Relaxed structures: Sn3Ge4

In Sn3Ge4, one Ge atom in 24 (site 2 of 4) was replaced by Al, Ga or As. All runs used one cell of 42 atoms, in which the atoms and the lattice relaxed.

Sn3Ge4 (R-3m), relaxed in r2SCAN+D3(BJ)-ATM (our DFT code):
{"group": "R-3m", "cell": {"a": 4.276, "c": 73.374}, "sites": [["Ge", "6c", 0, 0, 0.0167], ["Ge", "6c", 0, 0, 0.1282], ["Ge", "6c", 0, 0, 0.1617], ["Ge", "6c", 0, 0, 0.2684], ["Sn", "6c", 0, 0, 0.3043], ["Sn", "6c", 0, 0, 0.4107], ["Sn", "6c", 0, 0, 0.4493]]}

Sn3Ge4 (R-3m), relaxed in LDA (CP2K):
{"group": "R-3m", "cell": {"a": 4.216, "c": 72.259}, "sites": [["Ge", "6c", 0, 0, 0.2317], ["Ge", "6c", 0, 0, 0.3383], ["Ge", "6c", 0, 0, 0.3719], ["Ge", "6c", 0, 0, 0.4832], ["Sn", "6c", 0, 0, 0.0509], ["Sn", "6c", 0, 0, 0.0893], ["Sn", "6c", 0, 0, 0.1957]]}

Al substituting for Ge (site 2 of 4) in Sn3Ge4 (R-3m), 1 in 24, relaxed in r2SCAN (our DFT code):
42
Lattice="-6.4354 -3.7153 -0.0005 -6.4355 3.7155 -0.001 2.1422 -1.2368 -24.6108" pbc="T T T"
Ge -4.293 -2.475 -24.246
Ge -6.439 1.24 -24.246
Ge -2.148 1.24 -24.234
Ge -4.292 -2.475 -21.779
Ge -6.439 1.239 -21.78
Ge -2.147 1.239 -21.77
Sn -6.436 -1.236 -20.865
Sn -2.147 -1.239 -20.864
Sn -4.294 2.479 -20.871
Sn -6.437 -1.237 -18.02
Sn -2.147 -1.238 -18.02
Sn -4.293 2.479 -18.029
Ge -8.586 -0.001 -17.109
Ge -4.292 0.005 -17.109
Ge 0 0 -17.108
Sn -8.588 -0.003 -14.459
Sn -4.292 0.008 -14.459
Sn 0.004 -0.002 -14.458
Ge -4.292 -2.465 -13.543
Ge -6.447 1.234 -13.543
Ge -2.137 1.234 -13.542
Ge -4.291 -2.484 -11.09
Ge -6.43 1.243 -11.091
Ge -2.153 1.243 -11.09
Sn -4.292 2.478 -10.157
Sn -6.436 -1.238 -10.146
Sn -2.146 -1.238 -10.146
Ge -6.436 -1.238 -7.483
Ge -2.146 -1.238 -7.482
Al -4.291 2.477 -7.51
Sn -8.58 0.002 -6.59
Sn -4.291 -0.001 -6.59
Sn -0.002 0.001 -6.59
Sn -8.563 0.011 -3.753
Sn -4.291 -0.021 -3.752
Sn -0.019 0.011 -3.752
Ge -4.291 -2.491 -2.828
Ge -6.423 1.247 -2.828
Ge -2.159 1.246 -2.828
Ge -4.29 -2.482 -0.365
Ge -6.431 1.241 -0.366
Ge -2.149 1.241 -0.365

Al substituting for Ge (site 2 of 4) in Sn3Ge4 (R-3m), 1 in 24, relaxed in PBEsol (our DFT code) (doubtful: it relaxed to a cell whose proportions differ from the given one's by over 8%):
42
Lattice="-6.4213 -3.7071 -0.0007 -6.4214 3.7074 -0.0014 2.1363 -1.2334 -24.5566" pbc="T T T"
Ge -4.285 -2.468 -24.198
Ge -6.426 1.238 -24.199
Ge -2.144 1.238 -24.184
Ge -4.284 -2.468 -21.732
Ge -6.426 1.237 -21.732
Ge -2.143 1.237 -21.721
Sn -6.423 -1.233 -20.817
Sn -2.144 -1.236 -20.816
Sn -4.286 2.475 -20.825
Sn -6.423 -1.233 -17.985
Sn -2.143 -1.235 -17.984
Sn -4.285 2.474 -17.995
Ge -8.568 -0.001 -17.075
Ge -4.283 0.006 -17.074
Ge 0 0 -17.074
Sn -8.571 -0.003 -14.431
Sn -4.283 0.01 -14.43
Sn 0.005 -0.003 -14.429
Ge -4.283 -2.458 -13.514
Ge -6.434 1.231 -13.514
Ge -2.132 1.231 -13.512
Ge -4.282 -2.477 -11.062
Ge -6.417 1.24 -11.062
Ge -2.147 1.24 -11.061
Sn -6.422 -1.235 -10.119
Sn -2.142 -1.235 -10.118
Sn -4.282 2.472 -10.133
Ge -6.422 -1.235 -7.462
Ge -2.142 -1.235 -7.461
Al -4.282 2.472 -7.491
Sn -8.562 0.001 -6.574
Sn -4.282 0 -6.573
Sn -0.002 0.001 -6.573
Sn -8.543 0.012 -3.748
Sn -4.282 -0.022 -3.747
Sn -0.021 0.012 -3.747
Ge -4.282 -2.488 -2.825
Ge -6.408 1.245 -2.825
Ge -2.156 1.245 -2.825
Ge -4.281 -2.477 -0.362
Ge -6.417 1.239 -0.362
Ge -2.145 1.238 -0.362

Al substituting for Ge (site 2 of 4) in Sn3Ge4 (R-3m), 1 in 24, relaxed in LDA (CP2K):
42
Lattice="-6.3213 -3.6494 -0.0006 -6.3215 3.6497 -0.0012 2.1037 -1.2146 -24.1518" pbc="T T T"
Ge -4.218 -2.43 -23.793
Ge -6.325 1.218 -23.793
Ge -2.11 1.218 -23.779
Ge -4.217 -2.43 -21.363
Ge -6.325 1.218 -21.364
Ge -2.109 1.218 -21.353
Sn -6.323 -1.214 -20.466
Sn -2.11 -1.217 -20.465
Sn -4.219 2.436 -20.472
Sn -6.323 -1.215 -17.69
Sn -2.109 -1.216 -17.689
Sn -4.218 2.435 -17.699
Ge -8.434 -0.001 -16.797
Ge -4.216 0.005 -16.797
Ge 0 0 -16.796
Sn -8.436 -0.002 -14.195
Sn -4.216 0.008 -14.194
Sn 0.003 -0.002 -14.193
Ge -4.216 -2.421 -13.297
Ge -6.333 1.212 -13.298
Ge -2.1 1.212 -13.296
Ge -4.216 -2.44 -10.879
Ge -6.316 1.221 -10.88
Ge -2.115 1.221 -10.878
Sn -6.323 -1.215 -9.956
Sn -2.109 -1.216 -9.956
Sn -4.216 2.434 -9.966
Al -4.216 2.434 -7.367
Ge -6.322 -1.215 -7.338
Ge -2.108 -1.217 -7.338
Sn -8.429 0 -6.461
Sn -4.215 0.001 -6.46
Sn -0.002 0.001 -6.46
Sn -8.411 0.011 -3.69
Sn -4.215 -0.021 -3.689
Sn -0.019 0.011 -3.689
Ge -4.215 -2.448 -2.783
Ge -6.309 1.225 -2.784
Ge -2.121 1.224 -2.783
Ge -4.214 -2.438 -0.358
Ge -6.317 1.22 -0.358
Ge -2.111 1.219 -0.357

Ga substituting for Ge (site 2 of 4) in Sn3Ge4 (R-3m), 1 in 24, relaxed in r2SCAN (our DFT code):
42
Lattice="-6.4306 -3.7125 -0.0006 -6.4307 3.7128 -0.0011 2.1404 -1.2357 -24.591" pbc="T T T"
Ge -4.29 -2.473 -24.229
Ge -6.434 1.239 -24.23
Ge -2.146 1.239 -24.221
Ge -4.289 -2.473 -21.763
Ge -6.434 1.239 -21.764
Ge -2.145 1.239 -21.757
Sn -4.29 2.477 -20.853
Sn -6.432 -1.235 -20.849
Sn -2.146 -1.237 -20.848
Sn -6.433 -1.236 -18.005
Sn -2.146 -1.237 -18.004
Sn -4.29 2.477 -18.011
Ge -8.579 0 -17.091
Ge -4.289 0.004 -17.091
Ge -0.001 0.001 -17.09
Sn -8.58 -0.002 -14.442
Sn -4.289 0.006 -14.441
Sn 0.002 -0.001 -14.441
Ge -4.289 -2.466 -13.523
Ge -6.439 1.235 -13.524
Ge -2.139 1.235 -13.523
Ge -4.288 -2.485 -11.071
Ge -6.423 1.244 -11.072
Ge -2.154 1.244 -11.07
Sn -6.432 -1.236 -10.135
Sn -2.145 -1.237 -10.135
Sn -4.289 2.476 -10.119
Ge -6.431 -1.237 -7.478
Ge -2.144 -1.237 -7.478
Ga -4.288 2.475 -7.505
Sn -8.595 -0.011 -6.599
Sn -4.288 0.024 -6.599
Sn 0.019 -0.011 -6.598
Sn -8.561 0.009 -3.759
Sn -4.288 -0.015 -3.758
Sn -0.014 0.008 -3.758
Ge -4.288 -2.486 -2.833
Ge -6.422 1.244 -2.834
Ge -2.154 1.244 -2.833
Ge -4.287 -2.479 -0.37
Ge -6.428 1.24 -0.371
Ge -2.146 1.239 -0.37

Ga substituting for Ge (site 2 of 4) in Sn3Ge4 (R-3m), 1 in 24, relaxed in PBEsol (our DFT code) (doubtful: it relaxed to a cell whose proportions differ from the given one's by over 8%):
42
Lattice="-6.4169 -3.7044 -0.0008 -6.4173 3.705 -0.0016 2.1345 -1.2324 -24.5373" pbc="T T T"
Ge -4.283 -2.466 -24.183
Ge -6.422 1.238 -24.183
Ge -2.143 1.237 -24.173
Ge -4.282 -2.467 -21.716
Ge -6.422 1.237 -21.717
Ge -2.142 1.237 -21.708
Sn -6.419 -1.232 -20.802
Sn -2.143 -1.234 -20.801
Sn -4.283 2.473 -20.807
Sn -6.42 -1.232 -17.97
Sn -2.142 -1.234 -17.969
Sn -4.282 2.472 -17.977
Ge -8.562 0 -17.058
Ge -4.281 0.005 -17.057
Ge -0.002 0.001 -17.056
Sn -8.564 -0.002 -14.414
Sn -4.28 0.008 -14.413
Sn 0.003 -0.001 -14.412
Ge -4.28 -2.46 -13.495
Ge -6.427 1.232 -13.495
Ge -2.134 1.232 -13.494
Ge -4.28 -2.479 -11.042
Ge -6.41 1.241 -11.043
Ge -2.15 1.241 -11.042
Sn -6.419 -1.233 -10.108
Sn -2.141 -1.234 -10.107
Sn -4.28 2.471 -10.093
Ge -6.418 -1.234 -7.456
Ge -2.14 -1.234 -7.455
Ga -4.279 2.47 -7.485
Sn -8.579 -0.011 -6.583
Sn -4.279 0.025 -6.582
Sn 0.02 -0.012 -6.582
Sn -8.543 0.01 -3.754
Sn -4.279 -0.016 -3.753
Sn -0.016 0.009 -3.753
Ge -4.28 -2.482 -2.83
Ge -6.407 1.243 -2.831
Ge -2.152 1.242 -2.83
Ge -4.278 -2.473 -0.367
Ge -6.414 1.237 -0.368
Ge -2.142 1.237 -0.367

Ga substituting for Ge (site 2 of 4) in Sn3Ge4 (R-3m), 1 in 24, relaxed in LDA (CP2K):
42
Lattice="-6.3168 -3.6469 -0.0005 -6.3169 3.6471 -0.0011 2.1026 -1.2139 -24.1322" pbc="T T T"
Ge -4.214 -2.429 -23.776
Ge -6.32 1.217 -23.777
Ge -2.108 1.217 -23.767
Ge -4.214 -2.429 -21.347
Ge -6.32 1.217 -21.348
Ge -2.107 1.217 -21.34
Sn -6.318 -1.214 -20.45
Sn -4.215 2.433 -20.455
Sn -2.108 -1.215 -20.45
Sn -6.318 -1.214 -17.674
Sn -2.108 -1.215 -17.674
Sn -4.214 2.433 -17.681
Ge -8.427 0 -16.779
Ge -4.213 0.004 -16.779
Ge 0 0 -16.778
Sn -8.429 -0.001 -14.177
Sn -4.213 0.006 -14.176
Sn 0.002 -0.001 -14.176
Ge -4.214 -2.422 -13.278
Ge -6.326 1.213 -13.279
Ge -2.101 1.213 -13.277
Ge -4.212 -2.442 -10.86
Ge -6.308 1.221 -10.861
Ge -2.115 1.221 -10.859
Sn -6.317 -1.215 -9.944
Sn -2.106 -1.216 -9.944
Sn -4.212 2.432 -9.928
Ga -4.214 2.433 -7.362
Ge -6.318 -1.214 -7.333
Ge -2.107 -1.215 -7.332
Sn -8.445 -0.011 -6.469
Sn -4.213 0.025 -6.468
Sn 0.018 -0.01 -6.468
Sn -8.409 0.008 -3.695
Sn -4.212 -0.016 -3.695
Sn -0.014 0.008 -3.695
Ge -4.212 -2.443 -2.789
Ge -6.307 1.222 -2.789
Ge -2.116 1.222 -2.789
Ge -4.211 -2.435 -0.363
Ge -6.314 1.218 -0.363
Ge -2.108 1.217 -0.363

As substituting for Ge (site 2 of 4) in Sn3Ge4 (R-3m), 1 in 24, relaxed in r2SCAN (our DFT code):
42
Lattice="-6.452 -3.7252 0.0001 -6.4519 3.725 0.0002 2.1513 -1.242 -24.6141" pbc="T T T"
Ge -4.301 -2.484 -24.232
Ge -6.451 1.241 -24.232
Ge -2.15 1.242 -24.237
Ge -4.301 -2.484 -21.766
Ge -6.451 1.241 -21.766
Ge -2.151 1.242 -21.768
Sn -6.452 -1.242 -20.864
Sn -2.15 -1.241 -20.864
Sn -4.301 2.483 -20.862
Sn -6.452 -1.242 -18.016
Sn -2.15 -1.242 -18.016
Sn -4.3 2.483 -18.014
Ge -8.601 0.001 -17.109
Ge -4.301 -0.001 -17.109
Ge 0 0 -17.11
Sn -8.6 0 -14.457
Sn -4.301 -0.002 -14.457
Sn -0.001 0.001 -14.457
Ge -4.301 -2.488 -13.561
Ge -6.448 1.243 -13.561
Ge -2.154 1.243 -13.561
Ge -4.301 -2.472 -11.097
Ge -6.461 1.236 -11.097
Ge -2.14 1.235 -11.097
Sn -6.451 -1.242 -10.203
Sn -2.15 -1.242 -10.203
Sn -4.3 2.483 -10.237
Ge -6.452 -1.242 -7.553
Ge -2.151 -1.242 -7.553
As -4.301 2.483 -7.525
Sn -8.567 0.02 -6.565
Sn -4.301 -0.041 -6.565
Sn -0.035 0.02 -6.565
Sn -8.613 -0.006 -3.713
Sn -4.301 0.012 -3.713
Sn 0.011 -0.006 -3.713
Ge -4.302 -2.475 -2.815
Ge -6.46 1.238 -2.815
Ge -2.143 1.237 -2.815
Ge -4.302 -2.481 -0.342
Ge -6.454 1.241 -0.342
Ge -2.149 1.241 -0.342

As substituting for Ge (site 2 of 4) in Sn3Ge4 (R-3m), 1 in 24, relaxed in PBEsol (our DFT code) (doubtful: it relaxed to a cell whose proportions differ from the given one's by over 8%):
42
Lattice="-6.437 -3.7166 0.0002 -6.4367 3.7163 0.0004 2.1467 -1.2394 -24.5592" pbc="T T T"
Ge -4.29 -2.479 -24.18
Ge -6.436 1.238 -24.18
Ge -2.145 1.238 -24.187
Ge -4.29 -2.479 -21.714
Ge -6.435 1.238 -21.714
Ge -2.145 1.239 -21.719
Sn -6.437 -1.24 -20.814
Sn -2.145 -1.239 -20.814
Sn -4.29 2.477 -20.811
Sn -6.437 -1.24 -17.978
Sn -2.145 -1.239 -17.978
Sn -4.29 2.477 -17.975
Ge -8.58 0.001 -17.073
Ge -4.291 -0.002 -17.073
Ge 0 0 -17.073
Sn -8.579 0.001 -14.426
Sn -4.291 -0.004 -14.426
Sn -0.002 0.001 -14.426
Ge -4.291 -2.484 -13.533
Ge -6.431 1.241 -13.533
Ge -2.15 1.241 -13.533
Ge -4.291 -2.467 -11.07
Ge -6.446 1.233 -11.07
Ge -2.135 1.233 -11.07
Sn -6.436 -1.239 -10.179
Sn -2.145 -1.239 -10.179
Sn -4.29 2.477 -10.207
Ge -6.437 -1.239 -7.535
Ge -2.146 -1.239 -7.535
As -4.291 2.477 -7.505
Sn -8.549 0.019 -6.548
Sn -4.291 -0.038 -6.548
Sn -0.033 0.019 -6.548
Sn -8.595 -0.007 -3.708
Sn -4.291 0.014 -3.708
Sn 0.012 -0.007 -3.709
Ge -4.291 -2.467 -2.812
Ge -6.446 1.233 -2.812
Ge -2.136 1.233 -2.812
Ge -4.291 -2.475 -0.339
Ge -6.439 1.237 -0.339
Ge -2.143 1.237 -0.339

As substituting for Ge (site 2 of 4) in Sn3Ge4 (R-3m), 1 in 24, relaxed in r2SCAN+D3(BJ)-ATM (our DFT code):
42
Lattice="-6.4277 -3.7112 0.0001 -6.4276 3.7109 0.0002 2.1432 -1.2374 -24.5227" pbc="T T T"
Ge -4.285 -2.474 -24.143
Ge -6.427 1.237 -24.143
Ge -2.142 1.237 -24.148
Ge -4.285 -2.475 -21.684
Ge -6.427 1.237 -21.684
Ge -2.142 1.237 -21.687
Sn -6.428 -1.238 -20.785
Sn -2.142 -1.237 -20.785
Sn -4.284 2.474 -20.783
Sn -6.428 -1.238 -17.95
Sn -2.142 -1.237 -17.95
Sn -4.284 2.473 -17.948
Ge -8.569 0 -17.045
Ge -4.285 -0.002 -17.046
Ge 0 0 -17.046
Sn -8.568 0 -14.403
Sn -4.284 -0.002 -14.403
Sn -0.001 0.001 -14.403
Ge -4.284 -2.479 -13.51
Ge -6.423 1.239 -13.51
Ge -2.145 1.239 -13.511
Ge -4.284 -2.464 -11.055
Ge -6.436 1.231 -11.054
Ge -2.132 1.231 -11.055
Sn -6.427 -1.238 -10.164
Sn -2.142 -1.237 -10.165
Sn -4.284 2.473 -10.197
Ge -6.428 -1.237 -7.524
Ge -2.142 -1.237 -7.524
As -4.285 2.474 -7.496
Sn -8.534 0.02 -6.54
Sn -4.285 -0.042 -6.54
Sn -0.035 0.02 -6.541
Sn -8.581 -0.007 -3.701
Sn -4.285 0.013 -3.702
Sn 0.011 -0.006 -3.702
Ge -4.285 -2.465 -2.806
Ge -6.436 1.233 -2.806
Ge -2.135 1.233 -2.806
Ge -4.285 -2.472 -0.341
Ge -6.43 1.236 -0.34
Ge -2.141 1.236 -0.34

As substituting for Ge (site 2 of 4) in Sn3Ge4 (R-3m), 1 in 24, relaxed in LDA (CP2K):
42
Lattice="-6.3368 -3.6587 0 -6.3367 3.6585 -0.0001 2.112 -1.2193 -24.1506" pbc="T T T"
Ge -4.225 -2.439 -23.774
Ge -6.337 1.22 -23.774
Ge -2.113 1.22 -23.777
Ge -4.225 -2.439 -21.345
Ge -6.337 1.22 -21.345
Ge -2.113 1.22 -21.347
Sn -6.337 -1.219 -20.461
Sn -2.113 -1.219 -20.461
Sn -4.225 2.439 -20.46
Sn -6.337 -1.22 -17.682
Sn -2.113 -1.219 -17.682
Sn -4.224 2.439 -17.68
Ge -8.449 0.001 -16.794
Ge -4.225 -0.001 -16.794
Ge -0.001 0 -16.794
Sn -8.448 0 -14.189
Sn -4.224 -0.001 -14.188
Sn -0.001 0.001 -14.188
Ge -4.225 -2.443 -13.313
Ge -6.334 1.221 -13.313
Ge -2.115 1.221 -13.313
Ge -4.224 -2.428 -10.885
Ge -6.346 1.214 -10.885
Ge -2.102 1.214 -10.884
Sn -6.337 -1.22 -10.009
Sn -2.112 -1.22 -10.009
Sn -4.224 2.439 -10.042
Ge -6.337 -1.219 -7.405
Ge -2.113 -1.22 -7.405
As -4.225 2.439 -7.373
Sn -8.409 0.023 -6.434
Sn -4.225 -0.046 -6.434
Sn -0.04 0.023 -6.435
Sn -8.458 -0.005 -3.654
Sn -4.224 0.01 -3.654
Sn 0.009 -0.005 -3.654
Ge -4.225 -2.432 -2.773
Ge -6.343 1.216 -2.773
Ge -2.105 1.216 -2.773
Ge -4.225 -2.438 -0.337
Ge -6.338 1.219 -0.337
Ge -2.111 1.219 -0.337
